Trigonal InGaAsBi from first principles

InGaAsBi was derived from Al2SbBi (R3m; itself made from AlSb by substitution) by replacing Al by In, then making a 4 + 4 superlattice of In and Ga (0001) planes ({111} on the underlying cubic axes), then replacing Sb by As.

Method
The DFT code relaxed the cell in PBEsol, with the DFT code's soft PAW datasets, plane waves to 420 eV, Gaussian smearing of 0.1 eV. A copy was also relaxed with the machine-learned potential PET-OMAD-S and r2SCAN.

Computing times, on virtual CPUs of a shared Intel Xeon (Granite Rapids) server
Method | k-points | One run
PBEsol | 4×4×4 | 2.8 min on 2 CPUs
r2SCAN | 4×4×4 | 2 min on 1 CPU
HSE06+D3(BJ)-ATM | 2×2×2 | 8.4 min on 2 CPUs
PET-OMAD-S | n/a | under 1 s on 1 CPU
One run is the wall time to compute the 16-atom cell from scratch, at fixed geometry with those k-points, plus any analysis of its bands, orbitals and charges, which differs between methods.

Properties
Property | Method and value
Formation energy (eV/atom) | PBEsol gives 0.003, PET-OMAD-S gives −0.031, r2SCAN gives −0.124
Volume per atom (Å³) | PBEsol gives 30.10, PET-OMAD-S gives 29.91, r2SCAN gives 30.41
Bulk modulus (GPa) | PET-OMAD-S gives 44

It has no band gap in PBEsol.

Stability
At 0 K, PET-OMAD-S finds a vibration that is very soft or unstable.

Structure
The crystal is trigonal, R3m (No. 160, hexagonal axes), with a = 4.407 Å, c = 85.894 Å. Its sites are Ga 3a (0, 0, 0.7519), 3a (0, 0, 0.4969), 3a (0, 0, 0.8731), 3a (0, 0, 0.1281); In 3a (0, 0, 0.2437), 3a (0, 0, 0.9988), 3a (0, 0, 0.3811), 3a (0, 0, 0.6261); As 3a (0, 0, 0.4117), 3a (0, 0, 0.9018), 3a (0, 0, 0.6567), 3a (0, 0, 0.1568); Bi 3a (0, 0, 0.0328), 3a (0, 0, 0.5289), 3a (0, 0, 0.2779), 3a (0, 0, 0.7838).